Relaxed structures: Ca2PtAu

In Ca2PtAu, every Ca atom was replaced by Sr, Y or La. Each began in the structure of Ca2PtAu, and the atoms and the lattice relaxed within its symmetry.

Ca2PtAu (P4/mmm), relaxed in WC (GPAW):
{"group": "P4/mmm", "cell": {"a": 3.518, "c": 7.034}, "sites": [["Au", "1d", 0.5, 0.5, 0.5], ["Ca", "2g", 0, 0, 0.2371], ["Pt", "1c", 0.5, 0.5, 0]]}

Ca2PtAu (P4/mmm), relaxed in SCAN (VASP):
{"group": "P4/mmm", "cell": {"a": 3.523, "c": 7.041}, "sites": [["Au", "1d", 0.5, 0.5, 0.5], ["Ca", "2g", 0, 0, 0.2368], ["Pt", "1c", 0.5, 0.5, 0]]}

Ca2PtAu (P4/mmm), relaxed in TM (VASP):
{"group": "P4/mmm", "cell": {"a": 3.53, "c": 7.023}, "sites": [["Au", "1d", 0.5, 0.5, 0.5], ["Ca", "2g", 0, 0, 0.2378], ["Pt", "1c", 0.5, 0.5, 0]]}

Ca2PtAu (P4/mmm), relaxed in HSE06 (our DFT code) (doubtful: the k-mesh, or the interpolation on it, may be too coarse):
{"group": "P4/mmm", "cell": {"a": 3.604, "c": 6.998}, "sites": [["Au", "1d", 0.5, 0.5, 0.5], ["Ca", "2g", 0, 0, 0.2372], ["Pt", "1c", 0.5, 0.5, 0]]}

Ca2PtAu (P4/mmm), relaxed in HISS (our DFT code) (doubtful: the k-mesh, or the interpolation on it, may be too coarse):
{"group": "P4/mmm", "cell": {"a": 3.61, "c": 7.008}, "sites": [["Au", "1d", 0.5, 0.5, 0.5], ["Ca", "2g", 0, 0, 0.2369], ["Pt", "1c", 0.5, 0.5, 0]]}

Sr2PtAu (P4/mmm), relaxed in PBEsol (our DFT code):
{"group": "P4/mmm", "cell": {"a": 3.684, "c": 7.393}, "sites": [["Au", "1d", 0.5, 0.5, 0.5], ["Pt", "1c", 0.5, 0.5, 0], ["Sr", "2g", 0, 0, 0.2369]]}

Sr2PtAu (P4/mmm), relaxed in WC (GPAW):
{"group": "P4/mmm", "cell": {"a": 3.697, "c": 7.417}, "sites": [["Au", "1d", 0.5, 0.5, 0.5], ["Pt", "1c", 0.5, 0.5, 0], ["Sr", "2g", 0, 0, 0.2371]]}

Sr2PtAu (P4/mmm), relaxed in SCAN (VASP):
{"group": "P4/mmm", "cell": {"a": 3.716, "c": 7.451}, "sites": [["Au", "1d", 0.5, 0.5, 0.5], ["Pt", "1c", 0.5, 0.5, 0], ["Sr", "2g", 0, 0, 0.2369]]}

Sr2PtAu (P4/mmm), relaxed in TM (VASP):
{"group": "P4/mmm", "cell": {"a": 3.711, "c": 7.431}, "sites": [["Au", "1d", 0.5, 0.5, 0.5], ["Pt", "1c", 0.5, 0.5, 0], ["Sr", "2g", 0, 0, 0.2374]]}

Sr2PtAu (P4/mmm), relaxed in HSE06 (our DFT code):
{"group": "P4/mmm", "cell": {"a": 3.751, "c": 7.56}, "sites": [["Au", "1d", 0.5, 0.5, 0.5], ["Pt", "1c", 0.5, 0.5, 0], ["Sr", "2g", 0, 0, 0.2345]]}

Sr2PtAu (P4/mmm), relaxed in HISS (our DFT code):
{"group": "P4/mmm", "cell": {"a": 3.758, "c": 7.545}, "sites": [["Au", "1d", 0.5, 0.5, 0.5], ["Pt", "1c", 0.5, 0.5, 0], ["Sr", "2g", 0, 0, 0.2348]]}

Y2PtAu (P4/mmm), relaxed in PBEsol (our DFT code) (doubtful: two programs disagree under PBEsol):
{"group": "P4/mmm", "cell": {"a": 3.489, "c": 7.053}, "sites": [["Au", "1d", 0.5, 0.5, 0.5], ["Pt", "1c", 0.5, 0.5, 0], ["Y", "2g", 0, 0, 0.2389]]}

Y2PtAu (P4/mmm), relaxed in WC (GPAW):
{"group": "P4/mmm", "cell": {"a": 3.494, "c": 7.056}, "sites": [["Au", "1d", 0.5, 0.5, 0.5], ["Pt", "1c", 0.5, 0.5, 0], ["Y", "2g", 0, 0, 0.2393]]}

Y2PtAu (P4/mmm), relaxed in SCAN (VASP):
{"group": "P4/mmm", "cell": {"a": 3.502, "c": 7.043}, "sites": [["Au", "1d", 0.5, 0.5, 0.5], ["Pt", "1c", 0.5, 0.5, 0], ["Y", "2g", 0, 0, 0.2392]]}

Y2PtAu (P4/mmm), relaxed in TM (VASP):
{"group": "P4/mmm", "cell": {"a": 3.503, "c": 7.083}, "sites": [["Au", "1d", 0.5, 0.5, 0.5], ["Pt", "1c", 0.5, 0.5, 0], ["Y", "2g", 0, 0, 0.2391]]}

Y2PtAu (P4/mmm), relaxed in HSE06 (our DFT code):
{"group": "P4/mmm", "cell": {"a": 3.514, "c": 7.175}, "sites": [["Au", "1d", 0.5, 0.5, 0.5], ["Pt", "1c", 0.5, 0.5, 0], ["Y", "2g", 0, 0, 0.2427]]}

Y2PtAu (P4/mmm), relaxed in HISS (our DFT code):
{"group": "P4/mmm", "cell": {"a": 3.513, "c": 7.184}, "sites": [["Au", "1d", 0.5, 0.5, 0.5], ["Pt", "1c", 0.5, 0.5, 0], ["Y", "2g", 0, 0, 0.2429]]}

La2PtAu (P4/mmm), unstable to distortion according to a learned potential, relaxed in PBEsol (our DFT code):
{"group": "P4/mmm", "cell": {"a": 3.656, "c": 7.337}, "sites": [["Au", "1d", 0.5, 0.5, 0.5], ["La", "2g", 0, 0, 0.2368], ["Pt", "1c", 0.5, 0.5, 0]]}

La2PtAu (P4/mmm), unstable to distortion according to a learned potential, relaxed in SCAN (VASP):
{"group": "P4/mmm", "cell": {"a": 3.68, "c": 7.412}, "sites": [["Au", "1d", 0.5, 0.5, 0.5], ["La", "2g", 0, 0, 0.2366], ["Pt", "1c", 0.5, 0.5, 0]]}

La2PtAu (P4/mmm), unstable to distortion according to a learned potential, relaxed in TM (VASP):
{"group": "P4/mmm", "cell": {"a": 3.67, "c": 7.376}, "sites": [["Au", "1d", 0.5, 0.5, 0.5], ["La", "2g", 0, 0, 0.2369], ["Pt", "1c", 0.5, 0.5, 0]]}

La2PtAu (P4/mmm), unstable to distortion according to a learned potential, relaxed in HSE06 (our DFT code):
{"group": "P4/mmm", "cell": {"a": 3.71, "c": 7.475}, "sites": [["Au", "1d", 0.5, 0.5, 0.5], ["La", "2g", 0, 0, 0.2384], ["Pt", "1c", 0.5, 0.5, 0]]}

La2PtAu (P4/mmm), unstable to distortion according to a learned potential, relaxed in HISS (our DFT code):
{"group": "P4/mmm", "cell": {"a": 3.717, "c": 7.495}, "sites": [["Au", "1d", 0.5, 0.5, 0.5], ["La", "2g", 0, 0, 0.2385], ["Pt", "1c", 0.5, 0.5, 0]]}

Y2PtAu (P4/mmm), held on the lattice of Ca2PtAu, relaxed in r2SCAN (our DFT code) (doubtful: the k-mesh, or the interpolation on it, may be too coarse):
{"group": "P4/mmm", "cell": {"a": 3.543, "c": 7.077}, "sites": [["Au", "1d", 0.5, 0.5, 0.5], ["Pt", "1c", 0.5, 0.5, 0], ["Y", "2g", 0, 0, 0.2387]]}

Y2PtAu (P4/mmm), held on the lattice of Ca2PtAu, relaxed in PBEsol (our DFT code):
{"group": "P4/mmm", "cell": {"a": 3.508, "c": 6.998}, "sites": [["Au", "1d", 0.5, 0.5, 0.5], ["Pt", "1c", 0.5, 0.5, 0], ["Y", "2g", 0, 0, 0.2392]]}

Y2PtAu (P4/mmm), held on the lattice of Ca2PtAu, relaxed in WC (GPAW):
{"group": "P4/mmm", "cell": {"a": 3.518, "c": 7.033}, "sites": [["Au", "1d", 0.5, 0.5, 0.5], ["Pt", "1c", 0.5, 0.5, 0], ["Y", "2g", 0, 0, 0.2394]]}

Y2PtAu (P4/mmm), held on the lattice of Ca2PtAu, relaxed in SCAN (VASP):
{"group": "P4/mmm", "cell": {"a": 3.523, "c": 7.04}, "sites": [["Au", "1d", 0.5, 0.5, 0.5], ["Pt", "1c", 0.5, 0.5, 0], ["Y", "2g", 0, 0, 0.2391]]}

Y2PtAu (P4/mmm), held on the lattice of Ca2PtAu, relaxed in TM (VASP):
{"group": "P4/mmm", "cell": {"a": 3.529, "c": 7.03}, "sites": [["Au", "1d", 0.5, 0.5, 0.5], ["Pt", "1c", 0.5, 0.5, 0], ["Y", "2g", 0, 0, 0.2393]]}

Y2PtAu (P4/mmm), held on the lattice of Ca2PtAu, relaxed in HSE06 (our DFT code) (doubtful: the k-mesh, or the interpolation on it, may be too coarse):
{"group": "P4/mmm", "cell": {"a": 3.604, "c": 6.999}, "sites": [["Au", "1d", 0.5, 0.5, 0.5], ["Pt", "1c", 0.5, 0.5, 0], ["Y", "2g", 0, 0, 0.2413]]}

Y2PtAu (P4/mmm), held on the lattice of Ca2PtAu, relaxed in HISS (our DFT code) (doubtful: the k-mesh, or the interpolation on it, may be too coarse):
{"group": "P4/mmm", "cell": {"a": 3.61, "c": 7.008}, "sites": [["Au", "1d", 0.5, 0.5, 0.5], ["Pt", "1c", 0.5, 0.5, 0], ["Y", "2g", 0, 0, 0.2414]]}
